Relaxed structures: Pd20AgAu3

A uniaxial stress strained Pd20AgAu3 along [110]. Positive strain is tensile. The atoms and the rest of the lattice relaxed, so that the only stress is the imposed one.

Pd20AgAu3 (I4/mmm), +0.8% uniaxial strain along [110], relaxed in r2SCAN:
{"group": "Fmmm", "cell": {"a": 7.836, "b": 7.934, "c": 23.687}, "sites": [["Ag", "4b", 0, 0, 0.5], ["Au", "4a", 0, 0, 0], ["Au", "8e", 0.25, 0.25, 0], ["Pd", "8c", 0, 0.25, 0.25], ["Pd", "8d", 0.25, 0, 0.25], ["Pd", "8i", 0, 0, 0.1691], ["Pd", "8i", 0, 0, 0.3316], ["Pd", "16j", 0.25, 0.25, 0.1686], ["Pd", "16m", 0, 0.2499, 0.0868], ["Pd", "16n", 0.2499, 0, 0.0868]]}

Pd20AgAu3 (I4/mmm), +0.8% uniaxial strain along [110], relaxed in PBEsol:
{"group": "Fmmm", "cell": {"a": 7.772, "b": 7.864, "c": 23.474}, "sites": [["Ag", "4b", 0, 0, 0.5], ["Au", "4a", 0, 0, 0], ["Au", "8e", 0.25, 0.25, 0], ["Pd", "8c", 0, 0.25, 0.25], ["Pd", "8d", 0.25, 0, 0.25], ["Pd", "8i", 0, 0, 0.1689], ["Pd", "8i", 0, 0, 0.3317], ["Pd", "16j", 0.25, 0.25, 0.1685], ["Pd", "16m", 0, 0.2499, 0.0867], ["Pd", "16n", 0.2499, 0, 0.0867]]}

Pd20AgAu3 (I4/mmm), +1.6% uniaxial strain along [110], relaxed in r2SCAN:
{"group": "Fmmm", "cell": {"a": 7.803, "b": 7.997, "c": 23.627}, "sites": [["Ag", "4b", 0, 0, 0.5], ["Au", "4a", 0, 0, 0], ["Au", "8e", 0.25, 0.25, 0], ["Pd", "8c", 0, 0.25, 0.25], ["Pd", "8d", 0.25, 0, 0.25], ["Pd", "8i", 0, 0, 0.1691], ["Pd", "8i", 0, 0, 0.3316], ["Pd", "16j", 0.25, 0.25, 0.1687], ["Pd", "16m", 0, 0.25, 0.0868], ["Pd", "16n", 0.2499, 0, 0.0869]]}

Pd20AgAu3 (I4/mmm), +1.6% uniaxial strain along [110], relaxed in PBEsol:
{"group": "Fmmm", "cell": {"a": 7.743, "b": 7.926, "c": 23.405}, "sites": [["Ag", "4b", 0, 0, 0.5], ["Au", "4a", 0, 0, 0], ["Au", "8e", 0.25, 0.25, 0], ["Pd", "8c", 0, 0.25, 0.25], ["Pd", "8d", 0.25, 0, 0.25], ["Pd", "8i", 0, 0, 0.1689], ["Pd", "8i", 0, 0, 0.3317], ["Pd", "16j", 0.25, 0.25, 0.1685], ["Pd", "16m", 0, 0.2499, 0.0867], ["Pd", "16n", 0.2499, 0, 0.0867]]}

Pd20AgAu3 (I4/mmm), +2.4% uniaxial strain along [110], relaxed in r2SCAN:
{"group": "Fmmm", "cell": {"a": 7.768, "b": 8.06, "c": 23.573}, "sites": [["Ag", "4b", 0, 0, 0.5], ["Au", "4a", 0, 0, 0], ["Au", "8e", 0.25, 0.25, 0], ["Pd", "8c", 0, 0.25, 0.25], ["Pd", "8d", 0.25, 0, 0.25], ["Pd", "8i", 0, 0, 0.1692], ["Pd", "8i", 0, 0, 0.3316], ["Pd", "16j", 0.25, 0.25, 0.1687], ["Pd", "16m", 0, 0.25, 0.0868], ["Pd", "16n", 0.2498, 0, 0.0869]]}

Pd20AgAu3 (I4/mmm), +2.4% uniaxial strain along [110], relaxed in PBEsol:
{"group": "Fmmm", "cell": {"a": 7.715, "b": 7.989, "c": 23.34}, "sites": [["Ag", "4b", 0, 0, 0.5], ["Au", "4a", 0, 0, 0], ["Au", "8e", 0.25, 0.25, 0], ["Pd", "8c", 0, 0.25, 0.25], ["Pd", "8d", 0.25, 0, 0.25], ["Pd", "8i", 0, 0, 0.1689], ["Pd", "8i", 0, 0, 0.3317], ["Pd", "16j", 0.25, 0.25, 0.1685], ["Pd", "16m", 0, 0.25, 0.0867], ["Pd", "16n", 0.2499, 0, 0.0867]]}

Pd20AgAu3 (I4/mmm), +2.4% uniaxial strain along [110], other dimensions held, relaxed in r2SCAN:
{"group": "Fmmm", "cell": {"a": 7.871, "b": 8.06, "c": 23.753}, "sites": [["Ag", "4b", 0, 0, 0.5], ["Au", "4a", 0, 0, 0], ["Au", "8e", 0.25, 0.25, 0], ["Pd", "8c", 0, 0.25, 0.25], ["Pd", "8d", 0.25, 0, 0.25], ["Pd", "8i", 0, 0, 0.1693], ["Pd", "8i", 0, 0, 0.3315], ["Pd", "16j", 0.25, 0.25, 0.1688], ["Pd", "16m", 0, 0.2499, 0.087], ["Pd", "16n", 0.2497, 0, 0.087]]}

Pd20AgAu3 (I4/mmm), +2.4% uniaxial strain along [110], other dimensions held, relaxed in PBEsol:
{"group": "Fmmm", "cell": {"a": 7.802, "b": 7.989, "c": 23.547}, "sites": [["Ag", "4b", 0, 0, 0.5], ["Au", "4a", 0, 0, 0], ["Au", "8e", 0.25, 0.25, 0], ["Pd", "8c", 0, 0.25, 0.25], ["Pd", "8d", 0.25, 0, 0.25], ["Pd", "8i", 0, 0, 0.169], ["Pd", "8i", 0, 0, 0.3317], ["Pd", "16j", 0.25, 0.25, 0.1686], ["Pd", "16m", 0, 0.2499, 0.0868], ["Pd", "16n", 0.2498, 0, 0.0868]]}
